Relaxed structures: TiAl2

In TiAl2, one Al atom in 16 (next to 8 Al and 4 Ti) was replaced by Cr, Mo or Pd. All runs used one cell of 24 atoms, in which the atoms and the lattice relaxed.

TiAl2 (I41/amd), relaxed in r2SCAN+rVV10:
{"group": "I4_1/amd", "origin": 2, "cell": {"a": 3.944, "c": 24.123}, "sites": [["Al", "8e", 0, 0.25, 0.1249], ["Al", "8e", 0, 0.25, 0.2887], ["Ti", "8e", 0, 0.25, 0.7969]]}

Cr substituting for Al (next to 8 Al and 4 Ti) in TiAl2 (I41/amd), 1 in 16, relaxed in r2SCAN:
24
Lattice="-3.9168 3.9733 0 -3.9167 -3.9732 0 1.9584 1.9866 11.9756" pbc="T T T"
Ti -3.917 0 1.885
Ti 0 0 1.891
Al -1.958 -1.987 2.106
Al -1.958 1.987 2.074
Al -5.876 -0.043 4.023
Al -1.958 0.043 4.023
Ti -3.965 -1.986 4.153
Ti -3.868 1.986 4.153
Al -1.958 -1.987 5.986
Al -3.917 0 6.001
Al 0 0 6.002
Cr -1.958 1.987 6.013
Al -1.959 0.027 7.949
Ti -3.922 1.987 7.851
Ti 0.005 1.986 7.851
Al -1.958 3.946 7.949
Al -3.917 0 9.878
Al 0 0 9.879
Ti -1.958 -1.987 10.069
Ti -1.958 1.987 10.056
Al -1.958 0 11.97
Al -3.917 1.984 11.964
Al 0 1.989 11.964
Al -1.959 3.973 11.97

Cr substituting for Al (next to 8 Al and 4 Ti) in TiAl2 (I41/amd), 1 in 16, relaxed in PBEsol:
24
Lattice="-3.902 3.9575 0 -3.902 -3.9575 0 1.951 1.9787 11.9362" pbc="T T T"
Ti -3.902 0 1.88
Ti 0 0 1.887
Al -1.951 -1.979 2.107
Al -1.951 1.979 2.071
Al -5.853 -0.043 4.006
Al -1.951 0.043 4.006
Ti -3.951 -1.979 4.143
Ti -3.853 1.979 4.143
Al -1.951 -1.979 5.963
Al -3.902 0 5.983
Al 0 0 5.984
Cr -1.951 1.979 5.991
Ti -3.904 1.979 7.822
Ti 0.002 1.978 7.822
Al -1.951 0.027 7.925
Al -1.951 3.93 7.925
Al -3.902 0 9.841
Al 0 0 9.841
Ti -1.951 -1.979 10.033
Ti -1.951 1.979 10.022
Al -1.95 -0.001 11.927
Al -3.903 1.977 11.927
Al 0 1.981 11.927
Al -1.952 3.958 11.927

Cr substituting for Al (next to 8 Al and 4 Ti) in TiAl2 (I41/amd), 1 in 16, relaxed in r2SCAN+rVV10:
24
Lattice="-3.9101 3.9672 0 -3.9101 -3.9671 0 1.955 1.9836 11.9557" pbc="T T T"
Ti -3.91 0 1.883
Ti 0 0 1.889
Al -1.955 -1.984 2.102
Al -1.955 1.984 2.07
Al -5.866 -0.042 4.016
Al -1.955 0.042 4.016
Ti -3.958 -1.983 4.145
Ti -3.862 1.983 4.145
Al -1.955 -1.984 5.976
Al -3.91 0 5.991
Al 0 0 5.992
Cr -1.955 1.984 6.004
Ti -3.915 1.984 7.838
Ti 0.005 1.983 7.838
Al -1.955 0.027 7.936
Al -1.955 3.941 7.936
Al -3.91 0 9.862
Al 0 0 9.863
Ti -1.955 1.984 10.038
Ti -1.955 -1.984 10.052
Al -3.91 1.981 11.944
Al 0 1.986 11.944
Al -1.955 0 11.95
Al -1.955 3.967 11.95

Mo substituting for Al (next to 8 Al and 4 Ti) in TiAl2 (I41/amd), 1 in 16, relaxed in r2SCAN:
24
Lattice="-3.9318 3.993 0 -3.9317 -3.9929 0 1.9658 1.9964 12.0231" pbc="T T T"
Ti -3.932 0 1.88
Ti 0 0 1.886
Al -1.966 -1.996 2.09
Al -1.966 1.997 2.075
Al -5.898 -0.042 4.013
Al -1.965 0.042 4.013
Ti -3.955 -1.997 4.137
Ti -3.909 1.997 4.137
Al -1.966 -1.996 6.006
Al -3.932 0 6.028
Al 0 0 6.03
Mo -1.966 1.997 6.057
Ti -3.973 1.997 7.916
Ti 0.041 1.996 7.916
Al -1.966 0.018 8.008
Al -1.966 3.975 8.008
Al -3.932 0 9.93
Al 0 0 9.933
Ti -1.966 -1.996 10.122
Ti -1.966 1.997 10.094
Al -1.967 0.003 12.015
Al -3.931 1.993 12.007
Al -0.001 2 12.007
Al -1.965 3.99 12.015

Mo substituting for Al (next to 8 Al and 4 Ti) in TiAl2 (I41/amd), 1 in 16, relaxed in PBEsol:
24
Lattice="-3.9172 3.9767 0 -3.9171 -3.9766 0 1.9585 1.9883 11.9832" pbc="T T T"
Ti -3.917 0 1.875
Ti 0 0 1.882
Al -1.959 -1.988 2.091
Al -1.959 1.988 2.072
Al -5.876 -0.041 3.997
Al -1.958 0.041 3.997
Ti -3.943 -1.989 4.13
Ti -3.892 1.989 4.13
Al -1.959 -1.988 5.983
Al -3.917 0 6.01
Al 0 0 6.012
Mo -1.959 1.988 6.034
Ti -3.957 1.989 7.886
Ti 0.04 1.988 7.886
Al -1.959 0.02 7.984
Al -1.958 3.957 7.984
Al -3.917 0 9.892
Al 0 0 9.895
Ti -1.959 -1.988 10.086
Ti -1.959 1.988 10.058
Al -1.959 0.003 11.971
Al -3.916 1.985 11.97
Al -0.001 1.992 11.97
Al -1.958 3.974 11.971

Mo substituting for Al (next to 8 Al and 4 Ti) in TiAl2 (I41/amd), 1 in 16, relaxed in r2SCAN+rVV10:
24
Lattice="-3.9252 3.9866 0 -3.925 -3.9864 0 1.9625 1.9932 12.0043" pbc="T T T"
Ti -3.925 0 1.878
Ti 0 0 1.884
Al -1.962 -1.993 2.087
Al -1.963 1.993 2.072
Al -5.888 -0.041 4.007
Al -1.962 0.041 4.007
Ti -3.947 -1.993 4.13
Ti -3.903 1.994 4.13
Al -1.962 -1.993 5.997
Al -3.925 0 6.019
Al 0 0 6.02
Mo -1.963 1.993 6.048
Ti -3.966 1.994 7.904
Ti 0.041 1.993 7.904
Al -1.963 0.018 7.996
Al -1.962 3.969 7.996
Al -3.925 0 9.915
Al 0 0 9.918
Ti -1.962 -1.993 10.106
Ti -1.963 1.993 10.076
Al -1.964 0.003 11.996
Al -3.924 1.99 11.988
Al -0.001 1.997 11.988
Al -1.961 3.983 11.996

Pd substituting for Al (next to 8 Al and 4 Ti) in TiAl2 (I41/amd), 1 in 16, relaxed in r2SCAN:
24
Lattice="-3.961 3.9135 0 -3.9613 -3.9138 0 1.9806 1.9569 12.1035" pbc="T T T"
Al -3.963 -1.956 0.006
Al -5.945 -0.002 0.001
Al -1.978 0.002 0.001
Al -3.959 1.956 0.006
Ti -3.961 0 1.913
Ti 0 0 1.91
Al -1.981 -1.957 2.095
Al -1.981 1.957 2.101
Al -5.943 -0.067 4.029
Al -1.98 0.066 4.029
Ti -3.878 -1.956 4.106
Ti -4.044 1.956 4.106
Al 0 0 6.049
Pd -1.981 1.957 6.015
Al -1.981 -1.957 6.055
Al -3.961 0 6.05
Ti -4.048 1.957 8.001
Ti 0.087 1.956 8.001
Al -1.981 0.083 8.075
Al -1.98 3.831 8.075
Al -3.961 0 10.002
Al 0 0 10.004
Ti -1.981 -1.957 10.191
Ti -1.981 1.957 10.216

Pd substituting for Al (next to 8 Al and 4 Ti) in TiAl2 (I41/amd), 1 in 16, relaxed in PBEsol:
24
Lattice="-3.9445 3.8944 0 -3.9447 -3.8946 0 1.9723 1.9473 12.0818" pbc="T T T"
Al -3.947 -1.947 0.002
Al -5.92 -0.001 0.005
Al -1.969 0.001 0.005
Al -3.943 1.947 0.002
Ti -3.945 0 1.912
Ti 0 0 1.908
Al -1.972 -1.947 2.096
Al -1.972 1.947 2.099
Al -5.918 -0.07 4.022
Al -1.971 0.07 4.022
Ti -3.859 -1.946 4.098
Ti -4.03 1.946 4.098
Al -1.972 -1.947 6.041
Al -3.945 0 6.042
Al 0 0 6.041
Pd -1.972 1.947 6
Ti -4.037 1.948 7.987
Ti 0.093 1.947 7.987
Al -1.972 0.091 8.06
Al -1.972 3.803 8.06
Al -3.945 0 9.979
Al 0 0 9.981
Ti -1.972 -1.947 10.17
Ti -1.972 1.947 10.2

Pd substituting for Al (next to 8 Al and 4 Ti) in TiAl2 (I41/amd), 1 in 16, relaxed in r2SCAN+rVV10:
24
Lattice="-3.9539 3.9074 0 -3.9541 -3.9076 0 1.977 1.9538 12.0821" pbc="T T T"
Al -3.956 -1.953 0.006
Al -5.934 -0.002 0.001
Al -1.974 0.001 0.001
Al -3.952 1.953 0.006
Ti -3.954 0 1.911
Ti 0 0 1.908
Al -1.977 -1.954 2.091
Al -1.977 1.954 2.097
Al -5.932 -0.066 4.023
Al -1.976 0.066 4.023
Ti -3.871 -1.953 4.099
Ti -4.037 1.953 4.099
Al -1.977 -1.954 6.044
Al -3.954 0 6.04
Al 0 0 6.038
Pd -1.977 1.954 6.005
Ti -4.04 1.954 7.987
Ti 0.086 1.953 7.987
Al -1.977 0.082 8.06
Al -1.977 3.825 8.06
Al -3.954 0 9.984
Al 0 0 9.986
Ti -1.977 -1.954 10.172
Ti -1.977 1.954 10.197
